Relaxed structures: Pt3TeSe5

In Pt3TeSe5, every Pt atom was replaced by Pd or Sn. Each began in the structure of Pt3TeSe5, and the atoms and the lattice relaxed within its symmetry.

Pt3TeSe5 (P3m1), relaxed in rVV10 (our DFT code):
{"group": "P3m1", "cell": {"a": 3.881, "c": 15.53}, "sites": [["Pt", "1a", 0, 0, 0.3408], ["Pt", "1a", 0, 0, 0.6654], ["Pt", "1a", 0, 0, 0.9908], ["Se", "1b", "1/3", "2/3", 0.4244], ["Se", "1b", "1/3", "2/3", 0.7485], ["Se", "1c", "2/3", "1/3", 0.2578], ["Se", "1c", "2/3", "1/3", 0.5823], ["Se", "1c", "2/3", "1/3", 0.9046], ["Te", "1b", "1/3", "2/3", 0.0853]]}

Pt3TeSe5 (P3m1), relaxed in BEEF-vdW (VASP):
{"group": "P3m1", "cell": {"a": 3.84, "c": 16.628}, "sites": [["Pt", "1a", 0, 0, 0.3434], ["Pt", "1a", 0, 0, 0.6662], ["Pt", "1a", 0, 0, 0.9877], ["Se", "1b", "1/3", "2/3", 0.4212], ["Se", "1b", "1/3", "2/3", 0.7438], ["Se", "1c", "2/3", "1/3", 0.2657], ["Se", "1c", "2/3", "1/3", 0.5885], ["Se", "1c", "2/3", "1/3", 0.9072], ["Te", "1b", "1/3", "2/3", 0.0763]]}

Pt3TeSe5 (P3m1), relaxed in HSE06+D3(BJ) (our DFT code):
{"group": "P3m1", "cell": {"a": 3.771, "c": 14.362}, "sites": [["Pt", "1a", 0, 0, 0.3396], ["Pt", "1a", 0, 0, 0.665], ["Pt", "1a", 0, 0, 0.9919], ["Se", "1b", "1/3", "2/3", 0.4264], ["Se", "1b", "1/3", "2/3", 0.7513], ["Se", "1c", "2/3", "1/3", 0.2537], ["Se", "1c", "2/3", "1/3", 0.579], ["Se", "1c", "2/3", "1/3", 0.9027], ["Te", "1b", "1/3", "2/3", 0.0904]]}

Pt3TeSe5 (P3m1), relaxed in optB88-vdW (CP2K):
{"group": "P3m1", "cell": {"a": 3.852, "c": 15.819}, "sites": [["Pt", "1a", 0, 0, 0.3433], ["Pt", "1a", 0, 0, 0.6657], ["Pt", "1a", 0, 0, 0.9872], ["Se", "1b", "1/3", "2/3", 0.4255], ["Se", "1b", "1/3", "2/3", 0.7476], ["Se", "1c", "2/3", "1/3", 0.2615], ["Se", "1c", "2/3", "1/3", 0.5839], ["Se", "1c", "2/3", "1/3", 0.9032], ["Te", "1b", "1/3", "2/3", 0.0823]]}

Pd3TeSe5 (P3m1), relaxed in r2SCAN+D3(BJ) (our DFT code):
{"group": "P3m1", "cell": {"a": 3.807, "c": 14.639}, "sites": [["Pd", "1a", 0, 0, 0.3398], ["Pd", "1a", 0, 0, 0.6651], ["Pd", "1a", 0, 0, 0.9917], ["Se", "1b", "1/3", "2/3", 0.4267], ["Se", "1b", "1/3", "2/3", 0.7509], ["Se", "1c", "2/3", "1/3", 0.2531], ["Se", "1c", "2/3", "1/3", 0.5789], ["Se", "1c", "2/3", "1/3", 0.903], ["Te", "1b", "1/3", "2/3", 0.0908]]}

Pd3TeSe5 (P3m1), relaxed in rVV10 (our DFT code):
{"group": "P3m1", "cell": {"a": 3.897, "c": 14.928}, "sites": [["Pd", "1a", 0, 0, 0.3401], ["Pd", "1a", 0, 0, 0.6652], ["Pd", "1a", 0, 0, 0.9913], ["Se", "1b", "1/3", "2/3", 0.427], ["Se", "1b", "1/3", "2/3", 0.751], ["Se", "1c", "2/3", "1/3", 0.2536], ["Se", "1c", "2/3", "1/3", 0.5788], ["Se", "1c", "2/3", "1/3", 0.9025], ["Te", "1b", "1/3", "2/3", 0.0904]]}

Pd3TeSe5 (P3m1), relaxed in BEEF-vdW (VASP):
{"group": "P3m1", "cell": {"a": 3.889, "c": 15.05}, "sites": [["Pd", "1a", 0, 0, 0.3395], ["Pd", "1a", 0, 0, 0.6652], ["Pd", "1a", 0, 0, 0.9919], ["Se", "1b", "1/3", "2/3", 0.425], ["Se", "1b", "1/3", "2/3", 0.7496], ["Se", "1c", "2/3", "1/3", 0.2542], ["Se", "1c", "2/3", "1/3", 0.5804], ["Se", "1c", "2/3", "1/3", 0.9049], ["Te", "1b", "1/3", "2/3", 0.0893]]}

Pd3TeSe5 (P3m1), relaxed in HSE06+D3(BJ) (our DFT code):
{"group": "P3m1", "cell": {"a": 3.77, "c": 14.049}, "sites": [["Pd", "1a", 0, 0, 0.3399], ["Pd", "1a", 0, 0, 0.665], ["Pd", "1a", 0, 0, 0.9914], ["Se", "1b", "1/3", "2/3", 0.4288], ["Se", "1b", "1/3", "2/3", 0.7526], ["Se", "1c", "2/3", "1/3", 0.2515], ["Se", "1c", "2/3", "1/3", 0.5772], ["Se", "1c", "2/3", "1/3", 0.9009], ["Te", "1b", "1/3", "2/3", 0.0928]]}

Sn3TeSe5 (P3m1), relaxed in r2SCAN+D3(BJ) (our DFT code):
{"group": "P3m1", "cell": {"a": 3.866, "c": 18.975}, "sites": [["Se", "1b", "1/3", "2/3", 0.4226], ["Se", "1b", "1/3", "2/3", 0.7477], ["Se", "1c", "2/3", "1/3", 0.2578], ["Se", "1c", "2/3", "1/3", 0.5831], ["Se", "1c", "2/3", "1/3", 0.9068], ["Sn", "1a", 0, 0, 0.3405], ["Sn", "1a", 0, 0, 0.6654], ["Sn", "1a", 0, 0, 0.9893], ["Te", "1b", "1/3", "2/3", 0.0869]]}

Sn3TeSe5 (P3m1), relaxed in rVV10 (our DFT code):
{"group": "P3m1", "cell": {"a": 3.971, "c": 18.438}, "sites": [["Se", "1b", "1/3", "2/3", 0.4291], ["Se", "1b", "1/3", "2/3", 0.7518], ["Se", "1c", "2/3", "1/3", 0.2548], ["Se", "1c", "2/3", "1/3", 0.5778], ["Se", "1c", "2/3", "1/3", 0.9002], ["Sn", "1a", 0, 0, 0.3424], ["Sn", "1a", 0, 0, 0.6646], ["Sn", "1a", 0, 0, 0.9871], ["Te", "1b", "1/3", "2/3", 0.0922]]}

Sn3TeSe5 (P3m1), relaxed in BEEF-vdW (VASP):
{"group": "P3m1", "cell": {"a": 3.938, "c": 20.464}, "sites": [["Se", "1b", "1/3", "2/3", 0.4154], ["Se", "1b", "1/3", "2/3", 0.7437], ["Se", "1c", "2/3", "1/3", 0.2596], ["Se", "1c", "2/3", "1/3", 0.5882], ["Se", "1c", "2/3", "1/3", 0.9135], ["Sn", "1a", 0, 0, 0.3378], ["Sn", "1a", 0, 0, 0.6659], ["Sn", "1a", 0, 0, 0.9913], ["Te", "1b", "1/3", "2/3", 0.0846]]}

Sn3TeSe5 (P3m1), relaxed in HSE06+D3(BJ) (our DFT code):
{"group": "P3m1", "cell": {"a": 3.826, "c": 18.098}, "sites": [["Se", "1b", "1/3", "2/3", 0.4248], ["Se", "1b", "1/3", "2/3", 0.7509], ["Se", "1c", "2/3", "1/3", 0.2537], ["Se", "1c", "2/3", "1/3", 0.58], ["Se", "1c", "2/3", "1/3", 0.9045], ["Sn", "1a", 0, 0, 0.3396], ["Sn", "1a", 0, 0, 0.6655], ["Sn", "1a", 0, 0, 0.9904], ["Te", "1b", "1/3", "2/3", 0.0906]]}

Sn3TeSe5 (P3m1), relaxed in optB88-vdW (CP2K):
{"group": "P3m1", "cell": {"a": 3.978, "c": 18.681}, "sites": [["Se", "1b", "1/3", "2/3", 0.4282], ["Se", "1b", "1/3", "2/3", 0.7503], ["Se", "1c", "2/3", "1/3", 0.2571], ["Se", "1c", "2/3", "1/3", 0.5794], ["Se", "1c", "2/3", "1/3", 0.9012], ["Sn", "1a", 0, 0, 0.3431], ["Sn", "1a", 0, 0, 0.6647], ["Sn", "1a", 0, 0, 0.9866], ["Te", "1b", "1/3", "2/3", 0.0895]]}

Pd3TeSe5 (P3m1), held on the lattice of Pt3TeSe5, relaxed in r2SCAN+D3(BJ) (our DFT code):
{"group": "P3m1", "cell": {"a": 3.789, "c": 15.502}, "sites": [["Pd", "1a", 0, 0, 0.3411], ["Pd", "1a", 0, 0, 0.6661], ["Pd", "1a", 0, 0, 0.9894], ["Se", "1b", "1/3", "2/3", 0.4243], ["Se", "1b", "1/3", "2/3", 0.7486], ["Se", "1c", "2/3", "1/3", 0.2581], ["Se", "1c", "2/3", "1/3", 0.5833], ["Se", "1c", "2/3", "1/3", 0.9043], ["Te", "1b", "1/3", "2/3", 0.0848]]}

Pd3TeSe5 (P3m1), held on the lattice of Pt3TeSe5, relaxed in rVV10 (our DFT code):
{"group": "P3m1", "cell": {"a": 3.881, "c": 15.532}, "sites": [["Pd", "1a", 0, 0, 0.3406], ["Pd", "1a", 0, 0, 0.6655], ["Pd", "1a", 0, 0, 0.9905], ["Se", "1b", "1/3", "2/3", 0.4254], ["Se", "1b", "1/3", "2/3", 0.7496], ["Se", "1c", "2/3", "1/3", 0.256], ["Se", "1c", "2/3", "1/3", 0.581], ["Se", "1c", "2/3", "1/3", 0.9037], ["Te", "1b", "1/3", "2/3", 0.0876]]}

Pd3TeSe5 (P3m1), held on the lattice of Pt3TeSe5, relaxed in BEEF-vdW (VASP):
{"group": "P3m1", "cell": {"a": 3.84, "c": 16.626}, "sites": [["Pd", "1a", 0, 0, 0.3454], ["Pd", "1a", 0, 0, 0.6683], ["Pd", "1a", 0, 0, 0.9828], ["Se", "1b", "1/3", "2/3", 0.4242], ["Se", "1b", "1/3", "2/3", 0.7471], ["Se", "1c", "2/3", "1/3", 0.2665], ["Se", "1c", "2/3", "1/3", 0.5895], ["Se", "1c", "2/3", "1/3", 0.9021], ["Te", "1b", "1/3", "2/3", 0.0742]]}

Pd3TeSe5 (P3m1), held on the lattice of Pt3TeSe5, relaxed in HSE06+D3(BJ) (our DFT code):
{"group": "P3m1", "cell": {"a": 3.77, "c": 14.356}, "sites": [["Pd", "1a", 0, 0, 0.3397], ["Pd", "1a", 0, 0, 0.6653], ["Pd", "1a", 0, 0, 0.9914], ["Se", "1b", "1/3", "2/3", 0.4275], ["Se", "1b", "1/3", "2/3", 0.7519], ["Se", "1c", "2/3", "1/3", 0.2523], ["Se", "1c", "2/3", "1/3", 0.5783], ["Se", "1c", "2/3", "1/3", 0.902], ["Te", "1b", "1/3", "2/3", 0.0917]]}
